Relaxed structures: BaSr2Ag6

One point defect at a time was put into BaSr2Ag6: Sr vacancy; Ba-on-Sr antisite; Ag interstitial. The perfect cell has 27 atoms. Its lattice was held, and the atoms relaxed.

A neutral Sr vacancy in BaSr2Ag6 (P6/mmm), 27-atom cell, relaxed in r2SCAN:
{"group": "R32", "cell": {"a": 14.386, "c": 12.503}, "sites": [["Ag", "18f", 0.1094, 0.2214, 0.3302], ["Ag", "18f", 0.1098, 0.2216, 0.0001], ["Ag", "18f", 0.1099, 0.2213, 0.6695], ["Ba", "9e", 0, 0.6684, 0.5], ["Sr", "6c", 0, 0, 0.1687], ["Sr", "9e", 0, 0.3335, 0.5]]}

A neutral Sr vacancy in BaSr2Ag6 (P6/mmm), 27-atom cell, relaxed in PBEsol:
{"group": "R32", "cell": {"a": 14.242, "c": 12.187}, "sites": [["Ag", "18f", 0.1098, 0.2217, 0.832], ["Ag", "18f", 0.1099, 0.2216, 0.501], ["Ag", "18f", 0.1099, 0.2212, 0.1666], ["Ba", "9d", 0, 0.6666, 0], ["Sr", "6c", 0, 0, 0.3299], ["Sr", "9d", 0, 0.3346, 0]]}

A neutral Ba-on-Sr antisite in BaSr2Ag6 (P6/mmm), 27-atom cell, relaxed in r2SCAN:
{"group": "R32", "cell": {"a": 14.386, "c": 12.503}, "sites": [["Ag", "18f", 0.1096, 0.2219, 0.3267], ["Ag", "18f", 0.1097, 0.2216, 0.9976], ["Ag", "18f", 0.1101, 0.2225, 0.6757], ["Ba", "3b", 0, 0, 0.5], ["Ba", "9e", 0, 0.6701, 0.5], ["Sr", "6c", 0, 0, 0.163], ["Sr", "9e", 0, 0.3305, 0.5]]}

A neutral Ba-on-Sr antisite in BaSr2Ag6 (P6/mmm), 27-atom cell, relaxed in PBEsol:
{"group": "R32", "cell": {"a": 14.242, "c": 12.187}, "sites": [["Ag", "18f", 0.1096, 0.2219, 0.8255], ["Ag", "18f", 0.11, 0.2219, 0.4956], ["Ag", "18f", 0.1103, 0.2224, 0.1789], ["Ba", "3a", 0, 0, 0], ["Ba", "9d", 0, 0.6721, 0], ["Sr", "6c", 0, 0, 0.3377], ["Sr", "9d", 0, 0.3286, 0]]}

A neutral Ag interstitial in BaSr2Ag6 (P6/mmm), 27-atom cell, relaxed in r2SCAN:
28
Lattice="-4.1528 7.1928 4.1678 -4.1528 -7.1928 4.1678 8.3055 0 4.1678" pbc="T T T"
Ag -1.428 -2.329 1.944
Ag 2.731 0.072 1.944
Ag -1.521 2.635 2.322
Ag -2.785 4.824 3.627
Sr -0.033 -4.684 4.205
Sr -3.961 -2.304 4.177
Sr 4.073 -2.313 4.205
Ba -0.033 0.058 4.203
Sr 3.975 2.278 4.177
Ag -1.461 2.53 6.064
Ag -2.823 -4.676 6.321
Ag 2.681 -4.643 6.33
Ag -1.401 -2.317 6.32
Ag -2.876 0.09 6.295
Ag 2.707 0.055 6.32
Ag 5.461 0.107 6.321
Ag 1.36 2.536 6.295
Ag -2.814 4.874 6.335
Ag 1.337 -2.316 6.54
Ag -5.661 -0.077 6.462
Ag 2.897 4.864 6.462
Ba -0.173 0.299 8.352
Ba 3.955 -6.85 8.456
Sr -3.887 -2.297 8.452
Sr 3.932 2.218 8.452
Ag 1.366 -2.367 9.313
Ag -2.823 0.063 10.493
Ag 1.357 2.476 10.493

A neutral Ag interstitial in BaSr2Ag6 (P6/mmm), 27-atom cell, relaxed in PBEsol:
28
Lattice="-4.1114 7.1211 4.0625 -4.1114 -7.1211 4.0625 8.2227 0 4.0625" pbc="T T T"
Ag -1.362 -2.307 1.749
Ag 2.679 0.026 1.749
Ag -1.511 2.616 2.435
Ag -2.772 4.802 3.729
Sr -0.04 -4.654 4.088
Sr -3.938 -2.286 4.061
Sr 4.05 -2.293 4.088
Ba -0.017 0.029 4.081
Sr 3.949 2.268 4.061
Ag -1.464 2.536 5.657
Ag 2.653 -4.595 6.123
Ag -1.38 -2.297 6.123
Ag 2.679 0.047 6.123
Ag -2.835 0.103 6.09
Ag 1.328 2.507 6.09
Ag -2.789 -4.647 6.167
Ag 5.419 0.092 6.167
Ag 1.325 -2.295 6.406
Ag -5.61 -0.074 6.402
Ag -2.769 4.797 6.391
Ag 2.869 4.821 6.402
Ba -0.168 0.29 8.118
Ba 3.878 -6.717 8.229
Sr -3.793 -2.25 8.203
Sr 3.845 2.16 8.203
Ag 1.35 -2.338 9.194
Ag -2.808 0.069 10.217
Ag 1.344 2.467 10.217
